Relaxed structures: YPdInO4

In YPdInO4, every In atom was replaced by Al, Sc, Ga or Tl. Each began in the structure of YPdInO4, and the atoms and the lattice relaxed within its symmetry.

YPdTlO4 (I4mm), held on the lattice of YPdInO4, relaxed in PBE (VASP):
{"group": "I4mm", "cell": {"a": 3.933, "c": 11.658}, "sites": [["O", "4b", 0, 0.5, 0.2446], ["O", "4b", 0, 0.5, 0.495], ["Pd", "2a", 0, 0, 0.0242], ["Tl", "2a", 0, 0, 0.3452], ["Y", "2a", 0, 0, 0.6516]]}
